Relaxed structures: RbTlBr3

One point defect at a time was put into RbTlBr3: Tl vacancy (site 1 of 2); Tl vacancy (site 2 of 2). The perfect cell has 40 atoms. Its lattice was held, and the atoms relaxed.

A neutral Tl vacancy (site 1 of 2) in RbTlBr3 (R-3), 40-atom cell, relaxed in r2SCAN:
{"group": "R-3", "cell": {"a": 16.762, "c": 19.04}, "sites": [["Br", "18f", 0.008, 0.7249, 0.229], ["Br", "18f", 0.023, 0.7959, 0.7375], ["Br", "18f", 0.0273, 0.8781, 0.4158], ["Br", "18f", 0.0873, 0.1855, 0.9195], ["Rb", "6c", 0, 0, 0.2641], ["Rb", "18f", 0.0248, 0.5051, 0.7491], ["Tl", "3b", 0, 0, 0.5], ["Tl", "9d", 0, 0.5, 0.5], ["Tl", "9e", 0, 0.5, 0]]}

A neutral Tl vacancy (site 1 of 2) in RbTlBr3 (R-3), 40-atom cell, relaxed in PBEsol:
{"group": "R-3", "cell": {"a": 16.506, "c": 18.917}, "sites": [["Br", "18f", 0.0094, 0.7275, 0.2299], ["Br", "18f", 0.0203, 0.7937, 0.7381], ["Br", "18f", 0.0329, 0.8802, 0.4154], ["Br", "18f", 0.0872, 0.1847, 0.9211], ["Rb", "6c", 0, 0, 0.2669], ["Rb", "18f", 0.0251, 0.505, 0.7483], ["Tl", "3b", 0, 0, 0.5], ["Tl", "9d", 0, 0.5, 0.5], ["Tl", "9e", 0, 0.5, 0]]}

A neutral Tl vacancy (site 2 of 2) in RbTlBr3 (R-3), 40-atom cell, relaxed in r2SCAN:
{"group": "R-3", "cell": {"a": 16.762, "c": 19.04}, "sites": [["Br", "18f", 0.0083, 0.2829, 0.7287], ["Br", "18f", 0.0231, 0.2273, 0.2374], ["Br", "18f", 0.0272, 0.1491, 0.9158], ["Br", "18f", 0.0878, 0.9023, 0.4195], ["Rb", "6c", 0, 0, 0.2358], ["Rb", "18f", 0.0249, 0.5202, 0.2492], ["Tl", "3a", 0, 0, 0], ["Tl", "9d", 0, 0.5, 0.5], ["Tl", "9e", 0, 0.5, 0]]}

A neutral Tl vacancy (site 2 of 2) in RbTlBr3 (R-3), 40-atom cell, relaxed in PBEsol:
{"group": "R-3", "cell": {"a": 16.506, "c": 18.917}, "sites": [["Br", "18f", 0.0097, 0.2818, 0.7296], ["Br", "18f", 0.0204, 0.2267, 0.2379], ["Br", "18f", 0.0328, 0.1527, 0.9154], ["Br", "18f", 0.0877, 0.903, 0.4211], ["Rb", "6c", 0, 0, 0.2328], ["Rb", "18f", 0.0253, 0.5206, 0.2484], ["Tl", "3a", 0, 0, 0], ["Tl", "9d", 0, 0.5, 0.5], ["Tl", "9e", 0, 0.5, 0]]}
